Relaxed structures: CaLa5

In CaLa5, one Ca atom in 4 was replaced by Zr or Hf. All runs used one cell of 24 atoms, in which the atoms and the lattice relaxed.

CaLa5 (P4/mmm), relaxed in PBEsol:
{"group": "P4/mmm", "cell": {"a": 3.637, "c": 15.82}, "sites": [["Ca", "1a", 0, 0, 0], ["La", "1d", 0.5, 0.5, 0.5], ["La", "2g", 0, 0, 0.3362], ["La", "2h", 0.5, 0.5, 0.1826]]}

CaLa5 (P4/mmm), relaxed in r2SCAN+SOC:
{"group": "P4/mmm", "cell": {"a": 3.747, "c": 16.304}, "sites": [["Ca", "1a", 0, 0, 0], ["La", "1d", 0.5, 0.5, 0.5], ["La", "2g", 0, 0, 0.3342], ["La", "2h", 0.5, 0.5, 0.1806]]}

CaLa5 (P4/mmm), relaxed in HSE06:
{"group": "P4/mmm", "cell": {"a": 3.823, "c": 16.215}, "sites": [["Ca", "1a", 0, 0, 0], ["La", "1d", 0.5, 0.5, 0.5], ["La", "2g", 0, 0, 0.3328], ["La", "2h", 0.5, 0.5, 0.1781]]}

CaLa5 (P4/mmm), relaxed in HSE12s:
{"group": "P4/mmm", "cell": {"a": 3.847, "c": 16.311}, "sites": [["Ca", "1a", 0, 0, 0], ["La", "1d", 0.5, 0.5, 0.5], ["La", "2g", 0, 0, 0.333], ["La", "2h", 0.5, 0.5, 0.1772]]}

Zr substituting for Ca in CaLa5 (P4/mmm), 1 in 4, relaxed in r2SCAN:
{"group": "I4/mmm", "cell": {"a": 7.589, "c": 30.682}, "sites": [["Ca", "2b", 0, 0, 0.5], ["Ca", "4c", 0, 0.5, 0], ["La", "4e", 0, 0, 0.1723], ["La", "4e", 0, 0, 0.3442], ["La", "8f", 0.25, 0.25, 0.25], ["La", "8g", 0, 0.5, 0.1642], ["La", "16m", 0.2258, 0.2258, 0.083], ["Zr", "2a", 0, 0, 0]]}

Zr substituting for Ca in CaLa5 (P4/mmm), 1 in 4, relaxed in PBEsol:
{"group": "I4/mmm", "cell": {"a": 7.294, "c": 30.479}, "sites": [["Ca", "2b", 0, 0, 0.5], ["Ca", "4c", 0, 0.5, 0], ["La", "4e", 0, 0, 0.1708], ["La", "4e", 0, 0, 0.339], ["La", "8f", 0.25, 0.25, 0.25], ["La", "8g", 0, 0.5, 0.1654], ["La", "16m", 0.2306, 0.2306, 0.084], ["Zr", "2a", 0, 0, 0]]}

Zr substituting for Ca in CaLa5 (P4/mmm), 1 in 4, relaxed in r2SCAN+SOC:
{"group": "I4/mmm", "cell": {"a": 7.587, "c": 30.731}, "sites": [["Ca", "2b", 0, 0, 0.5], ["Ca", "4c", 0, 0.5, 0], ["La", "4e", 0, 0, 0.172], ["La", "4e", 0, 0, 0.3437], ["La", "8f", 0.25, 0.25, 0.25], ["La", "8g", 0, 0.5, 0.1642], ["La", "16m", 0.2262, 0.2262, 0.0829], ["Zr", "2a", 0, 0, 0]]}

Zr substituting for Ca in CaLa5 (P4/mmm), 1 in 4, relaxed in HSE06:
{"group": "I4/mmm", "cell": {"a": 7.651, "c": 31.211}, "sites": [["Ca", "2b", 0, 0, 0.5], ["Ca", "4c", 0, 0.5, 0], ["La", "4e", 0, 0, 0.1697], ["La", "4e", 0, 0, 0.3414], ["La", "8f", 0.25, 0.25, 0.25], ["La", "8g", 0, 0.5, 0.1638], ["La", "16m", 0.2294, 0.2294, 0.0819], ["Zr", "2a", 0, 0, 0]]}

Hf substituting for Ca in CaLa5 (P4/mmm), 1 in 4, relaxed in r2SCAN:
{"group": "I4/mmm", "cell": {"a": 7.613, "c": 30.414}, "sites": [["Ca", "2b", 0, 0, 0.5], ["Ca", "4c", 0, 0.5, 0], ["Hf", "2a", 0, 0, 0], ["La", "4e", 0, 0, 0.1726], ["La", "4e", 0, 0, 0.3456], ["La", "8f", 0.25, 0.25, 0.25], ["La", "8g", 0, 0.5, 0.1637], ["La", "16m", 0.2236, 0.2236, 0.0823]]}

Hf substituting for Ca in CaLa5 (P4/mmm), 1 in 4, relaxed in PBEsol:
{"group": "I4/mmm", "cell": {"a": 7.308, "c": 30.331}, "sites": [["Ca", "2b", 0, 0, 0.5], ["Ca", "4c", 0, 0.5, 0], ["Hf", "2a", 0, 0, 0], ["La", "4e", 0, 0, 0.1711], ["La", "4e", 0, 0, 0.3397], ["La", "8f", 0.25, 0.25, 0.25], ["La", "8g", 0, 0.5, 0.1652], ["La", "16m", 0.2286, 0.2286, 0.0834]]}

Hf substituting for Ca in CaLa5 (P4/mmm), 1 in 4, relaxed in r2SCAN+SOC:
{"group": "I4/mmm", "cell": {"a": 7.609, "c": 30.486}, "sites": [["Ca", "2b", 0, 0, 0.5], ["Ca", "4c", 0, 0.5, 0], ["Hf", "2a", 0, 0, 0], ["La", "4e", 0, 0, 0.1723], ["La", "4e", 0, 0, 0.3447], ["La", "8f", 0.25, 0.25, 0.25], ["La", "8g", 0, 0.5, 0.1637], ["La", "16m", 0.2242, 0.2242, 0.0822]]}

Hf substituting for Ca in CaLa5 (P4/mmm), 1 in 4, relaxed in HSE06:
{"group": "I4/mmm", "cell": {"a": 7.67, "c": 31.004}, "sites": [["Ca", "2b", 0, 0, 0.5], ["Ca", "4c", 0, 0.5, 0], ["Hf", "2a", 0, 0, 0], ["La", "4e", 0, 0, 0.1699], ["La", "4e", 0, 0, 0.3422], ["La", "8f", 0.25, 0.25, 0.25], ["La", "8g", 0, 0.5, 0.1633], ["La", "16m", 0.2277, 0.2277, 0.0814]]}

Hf substituting for Ca in CaLa5 (P4/mmm), 1 in 4, relaxed in HSE12s:
{"group": "I4/mmm", "cell": {"a": 7.718, "c": 31.21}, "sites": [["Ca", "2b", 0, 0, 0.5], ["Ca", "4c", 0, 0.5, 0], ["Hf", "2a", 0, 0, 0], ["La", "4e", 0, 0, 0.1692], ["La", "4e", 0, 0, 0.3408], ["La", "8f", 0.25, 0.25, 0.25], ["La", "8g", 0, 0.5, 0.1633], ["La", "16m", 0.2298, 0.2298, 0.0811]]}
